Orthorhombic Zr2TaRu6In3 from first principles

This crystal was built from TaRu2In (P4/mmm) by replacing 66.7% of the Ta by Zr in an ordered pattern.

How was it computed?
The DFT code relaxed the cell in r2SCAN, with the DFT code's soft PAW datasets, plane waves to 500 eV, Gaussian smearing of 0.1 eV. A copy was also relaxed with the hybrid HSE06 and PBEsol.

Computing times, on virtual CPUs of a shared AMD EPYC server
Method | k-points | One run
r2SCAN | 7×5×7 | 94 s on 1 CPU
PBEsol | 7×5×7 | 50 s on 1 CPU
r2SCAN+SOC | 7×5×7 | 2.2 min on 2 CPUs
HSE12 | 7×5×7 | 74 s on 12 CPUs
HSE06 | 7×5×7 | 71 s on 12 CPUs
One run is the wall time to compute the 12-atom cell from scratch, at fixed geometry with those k-points, plus any analysis of its bands, orbitals and charges, which differs between methods.

HSE06 tends to make a metal's bands too wide and its moments too large, so a GGA is often nearer to measurement. The density of states is a broadened average over interpolated bands, and can be 20% or more from the value at the Fermi level itself.

Where are the atoms?
{"space_group": "Cmmm (No. 65)", "abc_angstrom": [4.554, 13.667, 6.39], "angles": [90, 90, 90], "sites": [["Ru", "8n", 0, 0.3371, 0.244], ["Ru", "4k", 0, 0, 0.2407], ["In", "4j", 0, 0.1675, 0.5], ["In", "2c", 0, 0.5, 0.5], ["Zr", "4i", 0, 0.1661, 0], ["Ta", "2b", 0, 0.5, 0]]}

What does the calculation predict?
Property | r2SCAN | HSE06 | PBEsol
Formation energy (eV/atom) | −0.442 | −0.579 | −0.349
Volume per atom (Å³) | 16.57 | 16.41 | 16.27
Bulk modulus (GPa) | n/a | 204 | 203
Density of states within 0.4 eV of E_F (states/eV per atom) | 0.47 | 0.31 | 0.54
Shear modulus (GPa) | n/a | 105 | 92
Debye temperature from elasticity (K) | n/a | 401 | 377

It has no band gap in r2SCAN. It has none in HSE12 or HSE06 either.

What is known of its stability?
At 0 K, r2SCAN finds no imaginary vibration at the zone centre. Its r2SCAN energy of mixing from TaRu2In and ZrRu2In in the P4/mmm structure is −14 meV/atom.